Relaxed structures: KLaHf2O6

In KLaHf2O6, every O atom was replaced by S or Se. Each began in the structure of KLaHf2O6, and the atoms and the lattice relaxed within its symmetry.

KLaHf2Se6 (P4/mmm), unstable to distortion according to a learned potential, relaxed in PBEsol (VASP):
{"group": "P4/mmm", "cell": {"a": 5.138, "c": 10.244}, "sites": [["Hf", "2h", 0.5, 0.5, 0.2497], ["K", "1a", 0, 0, 0], ["La", "1b", 0, 0, 0.5], ["Se", "1c", 0.5, 0.5, 0], ["Se", "1d", 0.5, 0.5, 0.5], ["Se", "4i", 0, 0.5, 0.2865]]}
